Crystal record: Pd2Ni5 (C2/m)

The starting structure is that of Ni (Fm-3m), with 2/7 of the Ni replaced by Pd in one ordered arrangement.

How was it computed?
We optimised the atoms and lattice with plane-wave LDA in VASP, keeping the symmetry. For comparison we relaxed it with the machine-learned potential PET-OMat-S.

Computing times, on virtual CPUs of a shared server
Method | k-points | One run
LDA (VASP) | 15×15×5 | 2.8 min on 16 CPUs
PET-OMat-S | n/a | under 1 s on 1 CPU
One run is the wall time to compute the 7-atom cell from scratch, at fixed geometry with those k-points, plus any analysis of its bands, orbitals and charges, which differs between methods.

The density of states is a broadened average over interpolated bands, and can be 20% or more from the value at the Fermi level itself. The spins were started parallel, and another order may lie lower.

Where are the atoms?
data_Pd2Ni5
_symmetry_space_group_name_H-M 'C2/m'
_symmetry_Int_Tables_number 12
_cell_length_a 8.347
_cell_length_b 2.566
_cell_length_c 7.45
_cell_angle_alpha 90
_cell_angle_beta 94.37
_cell_angle_gamma 90
loop_
_atom_site_label
_atom_site_fract_x
_atom_site_fract_y
_atom_site_fract_z
Ni1 0.4226 0 0.2345
Ni2 0.2873 0 0.629
Ni3 0 0 0.5
Pd1 0.1397 0 0.0846

What does the calculation predict?
Property | LDA | PET-OMat-S
Formation energy (eV/atom) | 0.059 | 0.035
Spin moment per atom (μB) | 0.51 | n/a
Volume per atom (Å³) | 11.36 | 12.19
Bulk modulus (GPa) | n/a | 187
Density of states at E_F (states/eV per atom) | 1.68 | n/a

It has no band gap in LDA, and the states at the Fermi level are mainly Ni d.

What is known of its stability?
At 0 K, PET-OMat-S finds no imaginary vibration in a supercell of 28 atoms. In LDA it is unstable against its elements.